Relaxed structures: BaSrCa2Sb2O

In BaSrCa2Sb2O, every Sb atom was replaced by As or Bi. Each began in the structure of BaSrCa2Sb2O, and the atoms and the lattice relaxed within its symmetry.

BaSrCa2Sb2O (I4mm), relaxed in HSE06 (VASP):
{"group": "I4mm", "cell": {"a": 4.842, "c": 17.473}, "sites": [["Ba", "2a", 0, 0, 0.9994], ["Ca", "4b", 0, 0.5, 0.3271], ["O", "2a", 0, 0, 0.8191], ["Sb", "2a", 0, 0, 0.1984], ["Sb", "2a", 0, 0, 0.4576], ["Sr", "2a", 0, 0, 0.6695]]}

BaSrCa2Sb2O (I4mm), relaxed in PBEsol (VASP):
{"group": "I4mm", "cell": {"a": 4.794, "c": 17.247}, "sites": [["Ba", "2a", 0, 0, 0.9989], ["Ca", "4b", 0, 0.5, 0.3273], ["O", "2a", 0, 0, 0.8197], ["Sb", "2a", 0, 0, 0.1984], ["Sb", "2a", 0, 0, 0.4579], ["Sr", "2a", 0, 0, 0.6688]]}

BaSrCa2As2O (I4mm), relaxed in PBEsol (VASP):
{"group": "I4mm", "cell": {"a": 4.626, "c": 16.447}, "sites": [["As", "2a", 0, 0, 0.2004], ["As", "2a", 0, 0, 0.4567], ["Ba", "2a", 0, 0, 0.0022], ["Ca", "4b", 0, 0.5, 0.3276], ["O", "2a", 0, 0, 0.8203], ["Sr", "2a", 0, 0, 0.6634]]}

BaSrCa2Bi2O (I4mm), relaxed in PBEsol (VASP):
{"group": "I4mm", "cell": {"a": 4.846, "c": 17.48}, "sites": [["Ba", "2a", 0, 0, 0.9981], ["Bi", "2a", 0, 0, 0.1971], ["Bi", "2a", 0, 0, 0.4588], ["Ca", "4b", 0, 0.5, 0.3272], ["O", "2a", 0, 0, 0.8191], ["Sr", "2a", 0, 0, 0.6707]]}

BaSrCa2Bi2O (I4mm), held on the lattice of BaSrCa2Sb2O, relaxed in HSE06 (VASP):
{"group": "I4mm", "cell": {"a": 4.842, "c": 17.473}, "sites": [["Ba", "2a", 0, 0, 0.9987], ["Bi", "2a", 0, 0, 0.1969], ["Bi", "2a", 0, 0, 0.4594], ["Ca", "4b", 0, 0.5, 0.3272], ["O", "2a", 0, 0, 0.8194], ["Sr", "2a", 0, 0, 0.6695]]}

BaSrCa2Bi2O (I4mm), held on the lattice of BaSrCa2Sb2O, relaxed in PBEsol (VASP):
{"group": "I4mm", "cell": {"a": 4.794, "c": 17.247}, "sites": [["Ba", "2a", 0, 0, 0.9981], ["Bi", "2a", 0, 0, 0.1968], ["Bi", "2a", 0, 0, 0.4598], ["Ca", "4b", 0, 0.5, 0.3274], ["O", "2a", 0, 0, 0.82], ["Sr", "2a", 0, 0, 0.6689]]}

BaSrCa2Bi2O (I4mm), held on the lattice of BaSrCa2Sb2O, relaxed in r2SCAN (VASP):
{"group": "I4mm", "cell": {"a": 4.851, "c": 17.468}, "sites": [["Ba", "2a", 0, 0, 0.9984], ["Bi", "2a", 0, 0, 0.1972], ["Bi", "2a", 0, 0, 0.4591], ["Ca", "4b", 0, 0.5, 0.3272], ["O", "2a", 0, 0, 0.8196], ["Sr", "2a", 0, 0, 0.6693]]}
